NaLaNi4Si2 (P-6m2)

The starting structure is that of CaNi2Si (P6_3/mmc), with Ca replaced by equal parts of Na and La in one ordered arrangement.

PBEsol: plane-wave DFT (VASP), gave the structure
PET-OMat-S: machine-learned potential, relaxed for itself

Computing times, on virtual CPUs of a shared Intel Xeon server
Method | k-points | One run
PBEsol (VASP) | 11×11×4 | not given
r2SCAN (GPAW) | 11×11×4 | 3.8 min on 8 CPUs
PET-OMat-S | n/a | under 1 s on 1 CPU
One run is the wall time to compute the 8-atom cell from scratch, at fixed geometry with those k-points, plus any analysis of its bands, orbitals and charges, which differs between methods.

The properties listed below are for a state with no moment on Ni. The density of states is a broadened average over interpolated bands, and can be 20% or more from the value at the Fermi level itself.

The crystal is hexagonal (P-6m2). Its primitive cell in fractional coordinates:
a, b, c = 3.971, 3.971, 9.943 Å; α, β, γ = 90°, 90°, 120°
Na 0.6667 0.3333 0.5
Si 0 0 0.2472
Si 0 0 0.7528
Ni 0.6667 0.3333 0.2111
Ni 0.3333 0.6667 0.2849
Ni 0.3333 0.6667 0.7151
Ni 0.6667 0.3333 0.7889
La 0.3333 0.6667 0

At 0 K, PET-OMat-S finds no imaginary vibration in a supercell of 32 atoms.

Formation energy (eV/atom): PBEsol gives −0.430, PET-OMat-S gives −0.419
Volume per atom (Å³): PBEsol gives 16.97, PET-OMat-S gives 17.41
Bulk modulus (GPa): PET-OMat-S gives 69
Density of states at E_F (states/eV per atom): PBEsol gives 0.69

It has no band gap in PBEsol, and the states at the Fermi level are mainly Ni d.